Relaxed structures: MoPt2

Films of MoPt2 with (100) faces were cut to different thicknesses. Each has the bulk's composition, and bare surfaces. The in-plane lattice was held at the bulk's, and all atoms relaxed.

The (100) surface of MoPt2 (Immm), 5.5 Å film, relaxed in r2SCAN:
12
Lattice="8.3051 0 0 0 3.9552 0 0 0 17.1193" pbc="T T F"
Pt 1.341 1.978 6.539
Pt 6.964 1.978 6.539
Mo 4.153 1.978 6.932
Mo 0 0 7.688
Pt 2.744 0 7.664
Pt 5.561 0 7.664
Mo 4.153 1.978 9.432
Pt 1.409 1.978 9.455
Pt 6.896 1.978 9.455
Mo 0 0 10.187
Pt 2.811 0 10.581
Pt 5.494 0 10.581

The (100) surface of MoPt2 (Immm), 5.5 Å film, relaxed in PBEsol:
12
Lattice="8.2615 0 0 0 3.9318 0 0 0 17.1193" pbc="T T F"
Pt 1.339 1.966 6.56
Pt 6.922 1.966 6.56
Mo 4.131 1.966 6.909
Mo 0 0 7.714
Pt 2.735 0 7.681
Pt 5.526 0 7.681
Pt 1.396 1.966 9.439
Mo 4.131 1.966 9.405
Pt 6.866 1.966 9.439
Mo 0 0 10.211
Pt 2.792 0 10.559
Pt 5.47 0 10.559

The (100) surface of MoPt2 (Immm), 6.9 Å film, relaxed in r2SCAN:
15
Lattice="8.3051 0 0 0 3.9552 0 0 0 18.4924" pbc="T T F"
Pt 1.342 1.978 6.57
Pt 6.963 1.978 6.57
Mo 4.153 1.978 6.711
Pt 2.786 0 7.708
Pt 5.519 0 7.708
Mo 0 0 7.772
Pt 1.391 1.978 9.246
Mo 4.153 1.978 9.246
Pt 6.914 1.978 9.246
Mo 0 0 10.72
Pt 2.786 0 10.785
Pt 5.519 0 10.785
Mo 4.153 1.978 11.781
Pt 1.342 1.978 11.922
Pt 6.963 1.978 11.922

The (100) surface of MoPt2 (Immm), 6.9 Å film, relaxed in PBEsol:
15
Lattice="8.2615 0 0 0 3.9318 0 0 0 18.4924" pbc="T T F"
Pt 1.341 1.966 6.582
Pt 6.92 1.966 6.582
Mo 4.131 1.966 6.717
Pt 2.77 0 7.728
Pt 5.491 0 7.728
Mo 0 0 7.772
Pt 1.376 1.966 9.246
Mo 4.131 1.966 9.246
Pt 6.885 1.966 9.246
Mo 0 0 10.72
Pt 2.77 0 10.764
Pt 5.491 0 10.764
Mo 4.131 1.966 11.776
Pt 1.341 1.966 11.91
Pt 6.92 1.966 11.91

The (100) surface of MoPt2 (Immm), 8.2 Å film, relaxed in r2SCAN:
18
Lattice="8.3051 0 0 0 3.9552 0 0 0 19.8655" pbc="T T F"
Pt 1.354 1.978 6.53
Pt 6.951 1.978 6.53
Mo 4.153 1.978 6.776
Mo 0 0 7.634
Pt 2.756 0 7.707
Pt 5.549 0 7.707
Mo 4.153 1.978 9.215
Pt 1.358 1.978 9.287
Pt 6.947 1.978 9.287
Pt 2.794 0 10.579
Pt 5.511 0 10.579
Mo 0 0 10.65
Pt 1.396 1.978 12.159
Mo 4.153 1.978 12.232
Pt 6.909 1.978 12.159
Mo 0 0 13.089
Pt 2.799 0 13.336
Pt 5.506 0 13.336

The (100) surface of MoPt2 (Immm), 8.2 Å film, relaxed in PBEsol:
18
Lattice="8.2615 0 0 0 3.9318 0 0 0 19.8655" pbc="T T F"
Pt 1.353 1.966 6.572
Pt 6.909 1.966 6.572
Mo 4.131 1.966 6.762
Mo 0 0 7.709
Pt 2.754 0 7.745
Pt 5.508 0 7.745
Mo 4.131 1.966 9.219
Pt 1.349 1.966 9.288
Pt 6.913 1.966 9.288
Mo 0 0 10.647
Pt 2.782 0 10.578
Pt 5.48 0 10.578
Pt 1.377 1.966 12.121
Pt 6.885 1.966 12.121
Mo 4.131 1.966 12.156
Mo 0 0 13.104
Pt 2.778 0 13.293
Pt 5.484 0 13.293

The (100) surface of MoPt2 (Immm), 9.6 Å film, relaxed in r2SCAN:
21
Lattice="8.3051 0 0 0 3.9552 0 0 0 21.2386" pbc="T T F"
Pt 1.341 1.978 6.589
Pt 6.964 1.978 6.589
Mo 4.153 1.978 6.761
Pt 2.77 0 7.698
Pt 5.535 0 7.698
Mo 0 0 7.782
Mo 4.153 1.978 9.174
Pt 1.375 1.978 9.291
Pt 6.93 1.978 9.291
Mo 0 0 10.619
Pt 2.816 0 10.619
Pt 5.49 0 10.619
Pt 1.375 1.978 11.948
Pt 6.93 1.978 11.948
Mo 4.153 1.978 12.065
Mo 0 0 13.457
Pt 2.77 0 13.54
Pt 5.535 0 13.54
Mo 4.153 1.978 14.477
Pt 1.341 1.978 14.649
Pt 6.964 1.978 14.649

The (100) surface of MoPt2 (Immm), 9.6 Å film, relaxed in PBEsol:
21
Lattice="8.2615 0 0 0 3.9318 0 0 0 21.2386" pbc="T T F"
Pt 1.339 1.966 6.61
Pt 6.922 1.966 6.61
Mo 4.131 1.966 6.765
Pt 2.76 0 7.726
Pt 5.502 0 7.726
Mo 0 0 7.803
Mo 4.131 1.966 9.19
Pt 1.367 1.966 9.295
Pt 6.895 1.966 9.295
Mo 0 0 10.619
Pt 2.797 0 10.619
Pt 5.464 0 10.619
Pt 1.367 1.966 11.943
Pt 6.895 1.966 11.943
Mo 4.131 1.966 12.048
Mo 0 0 13.436
Pt 2.76 0 13.512
Pt 5.502 0 13.512
Mo 4.131 1.966 14.474
Pt 1.339 1.966 14.628
Pt 6.922 1.966 14.628
